Al5AsTeSe3 (Imm2)

This crystal was derived from Sc5AsSe4 (Immm) by replacing Sc by Al, then replacing 25% of the Se by Te in an ordered pattern.

The geometry is from PBEsol (our DFT code, 420 eV cutoff) under symmetry constraints. Values from the machine-learned potential PET-OMAD-S and r2SCAN (our DFT code) follow a separate relaxation.

Computing times, on virtual CPUs of a shared AMD EPYC server
Method | k-points | One run
PBEsol (our DFT code) | 8×8×8 | 1.8 min on 1 CPU
r2SCAN (our DFT code) | 8×8×8 | 1.7 min on 1 CPU
r2SCAN-L (VASP) | 8×8×8 | not given
PET-OMAD-S | n/a | under 1 s on 1 CPU
One run is the wall time to compute the 10-atom cell from scratch, at fixed geometry with those k-points, plus any analysis of its bands, orbitals and charges, which differs between methods.

The density of states is a broadened average over interpolated bands, and can be 20% or more from the value at the Fermi level itself.

Property | Method and value
Formation energy (eV/atom) | PBEsol gives −0.385, PET-OMAD-S gives −0.388, r2SCAN gives −0.387
Volume per atom (Å³) | PBEsol gives 20.19, PET-OMAD-S gives 20.21, r2SCAN gives 20.87
Bulk modulus (GPa) | PBEsol gives 70, r2SCAN gives 57
Density of states within 0.4 eV of E_F (states/eV per atom) | PBEsol gives 0.34, r2SCAN gives 0.32

It has no band gap in PBEsol, and the states at the Fermi level are mainly Al s and Al p.

At 0 K, PBEsol finds no imaginary vibration at the zone centre, though PET-OMAD-S finds almost no stiffness against one strain.

The crystal is orthorhombic (Imm2). Its primitive cell in JSON:
{"lattice_angstrom": [[-3.8245, 0.0, 0.0], [0.0, 5.4305, 0.0], [1.9123, -2.7153, -9.7229]], "species": ["Al", "Al", "Al", "Al", "Al", "As", "Te", "Se", "Se", "Se"], "fractional": [[0.0078, 0.0078, 0.0157], [0.7899, 0.7899, 0.5797], [0.204, 0.204, 0.4081], [0.5923, 0.5923, 0.1846], [0.4107, 0.4107, 0.8214], [0.0023, 0.5023, 0.0045], [0.3959, 0.8959, 0.7919], [0.6045, 0.1045, 0.2089], [0.1962, 0.6962, 0.3924], [0.7964, 0.2964, 0.5928]]}